Relaxed structures: Ti2VCN2

One point defect at a time was put into Ti2VCN2: N vacancy (next to 6 Ti); Ti vacancy (next to 6 N). The perfect cell has 24 atoms. Its lattice was held, and the atoms relaxed.

A neutral N vacancy (next to 6 Ti) in Ti2VCN2 (P3m1), 24-atom cell, relaxed in PBEsol:
{"group": "P3m1", "cell": {"a": 5.921, "c": 7.231}, "sites": [["C", "1b", "1/3", "2/3", 0.8391], ["C", "3d", 0.3326, 0.1663, 0.8399], ["N", "1c", "2/3", "1/3", 0.1656], ["N", "3d", 0.0008, 0.5004, 0.4971], ["N", "3d", 0.1654, 0.3307, 0.1667], ["Ti", "1b", "1/3", "2/3", 0.3309], ["Ti", "1c", "2/3", "1/3", 0.6713], ["Ti", "3d", 0.171, 0.3421, 0.6746], ["Ti", "3d", 0.3434, 0.1717, 0.3234], ["V", "1a", 0, 0, 0.9914], ["V", "3d", 0.501, 0.0019, 0.9999]]}
